Crystal record: Mo4CrNiP6 (C2/m)

The starting structure is that of W2NiP3 (C2/m), with the Ni on one of its sites replaced by Cr, and W replaced by Mo.

VASP relaxed the atoms and the lattice in PBE, with PBE PAW potentials (P, Cr_pv, Ni_pv, Mo_pv), a 520 eV cutoff, Gaussian smearing of 0.1 eV and 8×8×3 k-points along the computed cell's own vectors. The spins are collinear and spin–orbit coupling is left out, so no moment has an orbital part. An atom's moment is the part within a sphere round it, so the atoms' moments needn't add up to the cell's. In a test, a search of spin orders like the one below ended with antiparallel spins for three in four known antiferromagnets, and with parallel ones for seven in eight ferromagnets.

Computing times, on virtual CPUs of a shared Intel Xeon server
Method | k-points | Work | Runs | Total CPU time
PBE (VASP) | 8×8×3 | 1 cell of 12 atoms, relaxed | 10 | 11 h
A total includes any relaxation, mostly from another method's geometry, and further runs for band edges, spin states, other properties or references, whose cells and meshes can differ.

The PBE formation energy is against the pure elements, each relaxed by the same method, and has no fitted corrections. In a test on known compounds, such values lay typically 0.05 eV per atom from measured enthalpies, and over 0.18 in one case of ten. It doesn't show whether the crystal is stable against other compounds.

Property | Method and value
Net spin moment of the 12-atom cell | PBE gives 0.00 μB
Formation energy | PBE gives −0.528 eV/atom
Volume | PBE gives 14.07 Å³ per atom

In PBE the state given has no atom with a moment of 0.1 μB or more, and no gap or one of under 0.1 eV. Its spins started with sizes of 3 μB on Cr and 1.5 μB on Ni. The crystal was first relaxed from a start with parallel spins, and two other patterns of signs were then tried at that geometry. The first state is the one given. The nearest other had no atom with a moment of 0.1 μB or more, with a net moment of 0.00 μB for this cell, and lay within 1 meV per atom of Cr or Ni of it, above or below. So small a difference leaves the true order open. The relaxation kept the symmetry of the atoms and their starting spins. Any distortions of under 0.02 Å were then averaged out.

The crystal is monoclinic, C2/m (No. 12), with a = 13.435 Å, b = 3.216 Å, c = 8.418 Å, β = 111.8°. These and the sites are of the conventional cell, and the computed one has 12 atoms.

Element | Site | Position | Spin moment in PBE (μB)
P | 4i | 0.3695, 0, 0.4666 | 0.00
P | 4i | 0.6901, 0, 0.1436 | 0.00
P | 4i | 0.0195, 0, 0.8048 | 0.00
Cr | 2c | 0, 0, 1/2 | 0.00
Ni | 2b | 0, 1/2, 0 | 0.00
Mo | 4i | 0.1760, 0, 0.3550 | 0.00
Mo | 4i | 0.3335, 0, 0.1519 | 0.00